Relaxed structures: CaCoGa6

One point defect at a time was put into CaCoGa6: Ca vacancy; Ga vacancy (9-fold site). The perfect cell has 32 atoms. Its lattice was held, and the atoms relaxed.

A neutral Ca vacancy in CaCoGa6 (P4/mmm), 32-atom cell, relaxed in r2SCAN (VASP):
{"group": "I4/mmm", "cell": {"a": 8.259, "c": 16.475}, "sites": [["Ca", "2b", 0, 0, 0.5], ["Ca", "4c", 0, 0.5, 0], ["Co", "4d", 0, 0.5, 0.25], ["Co", "4e", 0, 0, 0.2603], ["Ga", "16m", 0.2382, 0.2382, 0.0734], ["Ga", "16n", 0, 0.2453, 0.1761], ["Ga", "16n", 0, 0.2557, 0.3347]]}

A neutral Ca vacancy in CaCoGa6 (P4/mmm), 32-atom cell, relaxed in PBEsol (GPAW):
{"group": "I4/mmm", "cell": {"a": 8.213, "c": 16.733}, "sites": [["Ca", "2b", 0, 0, 0.5], ["Ca", "4c", 0, 0.5, 0], ["Co", "4d", 0, 0.5, 0.25], ["Co", "4e", 0, 0, 0.2642], ["Ga", "16m", 0.2328, 0.2328, 0.0727], ["Ga", "16n", 0, 0.2442, 0.1795], ["Ga", "16n", 0, 0.2573, 0.3372]]}

A neutral Ga vacancy (9-fold site) in CaCoGa6 (P4/mmm), 32-atom cell, relaxed in r2SCAN (VASP):
{"group": "Imm2", "cell": {"a": 8.259, "b": 8.259, "c": 16.475}, "sites": [["Ca", "4c", 0.2411, 0, 0.7479], ["Ca", "4c", 0.2412, 0, 0.2567], ["Co", "4c", 0.2231, 0, 0.0026], ["Co", "4c", 0.2484, 0.5, 0.002], ["Ga", "2a", 0, 0, 0.092], ["Ga", "2a", 0, 0, 0.4225], ["Ga", "2a", 0, 0, 0.5819], ["Ga", "2a", 0, 0, 0.9126], ["Ga", "2b", 0, 0.5, 0.0824], ["Ga", "2b", 0, 0.5, 0.51], ["Ga", "2b", 0, 0.5, 0.9219], ["Ga", "4d", 0, 0.2539, 0.1841], ["Ga", "4d", 0, 0.254, 0.8206], ["Ga", "4d", 0, 0.2695, 0.6719], ["Ga", "4d", 0, 0.2716, 0.3331], ["Ga", "8e", 0.249, 0.2481, 0.082], ["Ga", "8e", 0.2494, 0.247, 0.9225]]}

A neutral Ga vacancy (9-fold site) in CaCoGa6 (P4/mmm), 32-atom cell, relaxed in PBEsol (GPAW):
{"group": "Imm2", "cell": {"a": 8.213, "b": 8.213, "c": 16.733}, "sites": [["Ca", "4c", 0.2344, 0.5, 0.7401], ["Ca", "4c", 0.2345, 0.5, 0.2646], ["Co", "4c", 0.2208, 0.5, 0.0026], ["Co", "4c", 0.2482, 0, 0.0023], ["Ga", "2a", 0, 0, 0.0824], ["Ga", "2a", 0, 0, 0.5056], ["Ga", "2a", 0, 0, 0.9224], ["Ga", "2b", 0, 0.5, 0.0931], ["Ga", "2b", 0, 0.5, 0.4231], ["Ga", "2b", 0, 0.5, 0.5818], ["Ga", "2b", 0, 0.5, 0.9119], ["Ga", "4d", 0, 0.1987, 0.3353], ["Ga", "4d", 0, 0.2027, 0.6698], ["Ga", "4d", 0, 0.2465, 0.1871], ["Ga", "4d", 0, 0.2465, 0.8181], ["Ga", "8e", 0.2475, 0.2522, 0.0816], ["Ga", "8e", 0.2482, 0.2525, 0.9233]]}
